Relaxed structures: TiCo2

In TiCo2, every Ti atom was replaced by Al, Nb or Ta. Each began in the structure of TiCo2, and the atoms and the lattice relaxed within its symmetry.

AlCo2 (Fd-3m), spin-polarized, relaxed in r2SCAN (VASP):
{"group": "Fd-3m", "origin": 2, "cell": {"a": 6.632}, "sites": [["Al", "8b", 0.125, 0.125, 0.625], ["Co", "16c", 0, 0, 0]]}
